Hexagonal Ni10Sn3 from first principles

The starting structure is that of Cu10Sn3 (P6_3), with Cu replaced by Ni.

Structure relaxed by r2SCAN in a DFT program. Relaxed separately: PBEsol, the machine-learned potential PET-OMat-S and the hybrid HSE06.

Computing times, on virtual CPUs of a shared AMD EPYC server
Method | k-points | One run
r2SCAN | 5×5×4 | 83 s on 2 CPUs
PBEsol | 5×5×4 | 52 s on 2 CPUs
r2SCAN+rVV10 | 5×5×4 | 68 s on 2 CPUs
HSE06 | 5×5×4 | 84 s on 16 CPUs
HSE12s | 5×5×4 | 2.3 min on 16 CPUs
PET-OMat-S | n/a | under 1 s on 1 CPU
One run is the wall time to compute the 26-atom cell from scratch, at fixed geometry with those k-points, plus any analysis of its bands, orbitals and charges, which differs between methods.

The properties listed below are for a state with no moment on Ni. HSE06 tends to make a metal's bands too wide and its moments too large, so a GGA is often nearer to measurement. The density of states is a broadened average over interpolated bands, and can be 20% or more from the value at the Fermi level itself.

data_Ni10Sn3
_symmetry_space_group_name_H-M 'P63/m'
_symmetry_Int_Tables_number 176
_cell_length_a 6.999
_cell_length_b 6.999
_cell_length_c 7.674
_cell_angle_alpha 90
_cell_angle_beta 90
_cell_angle_gamma 120
loop_
_atom_site_label
_atom_site_fract_x
_atom_site_fract_y
_atom_site_fract_z
Ni1 0.6667 0.3333 0.0717
Ni2 0.3269 0.3532 0.0824
Ni3 0 0 0
Ni4 0.3333 0.6667 0.25
Sn1 0.3199 0.0258 0.25

At 0 K, PBEsol finds no imaginary vibration at the zone centre.

Method | Formation energy (eV/atom) | Bulk modulus (GPa) | Density of states within 0.4 eV of E_F (states/eV per atom) | Shear modulus (GPa)
r2SCAN | −0.067 | n/a | 1.12 | n/a
PBEsol | −0.157 | 188 | 1.18 | 61
PET-OMat-S | −0.115 | 161 | n/a | 49
HSE06 | −0.076 | n/a | 0.63 | n/a